Relaxed structures: NbMoS3Se

Biaxial strain was applied to a sheet of NbMoS3Se in its plane. Positive strain is tensile. Only the atoms relaxed in the strained cells.

A sheet of NbMoS3Se, -1% biaxial strain in its plane, relaxed in PBEsol (VASP):
6
Lattice="5.5943 0 0 0 3.2309 0 0 0 16.3136" pbc="T T F"
Se 4.693 1.615 6.5
S 1.844 0 6.706
Nb 3.736 0 8.247
Mo 0.943 1.615 8.239
S 1.838 0 9.784
S 4.696 1.615 9.77

A sheet of NbMoS3Se, -0.5% biaxial strain in its plane, relaxed in PBEsol (VASP):
6
Lattice="5.6226 0 0 0 3.2473 0 0 0 16.3136" pbc="T T F"
Se 4.718 1.624 6.507
S 1.853 0 6.712
Nb 3.754 0 8.247
Mo 0.948 1.624 8.24
S 1.846 0 9.779
S 4.72 1.624 9.762

A sheet of NbMoS3Se, +0.5% biaxial strain in its plane, relaxed in PBEsol (VASP):
6
Lattice="5.6791 0 0 0 3.2799 0 0 0 16.3136" pbc="T T F"
Se 4.767 1.64 6.52
S 1.871 0 6.723
Nb 3.79 0 8.248
Mo 0.959 1.64 8.24
S 4.769 1.64 9.747
S 1.863 0 9.767

A sheet of NbMoS3Se, +1% biaxial strain in its plane, relaxed in PBEsol (VASP):
6
Lattice="5.7073 0 0 0 3.2962 0 0 0 16.3136" pbc="T T F"
Se 4.791 1.648 6.526
S 1.88 0 6.729
Nb 3.809 0 8.249
Mo 0.965 1.648 8.24
S 4.793 1.648 9.74
S 1.871 0 9.762
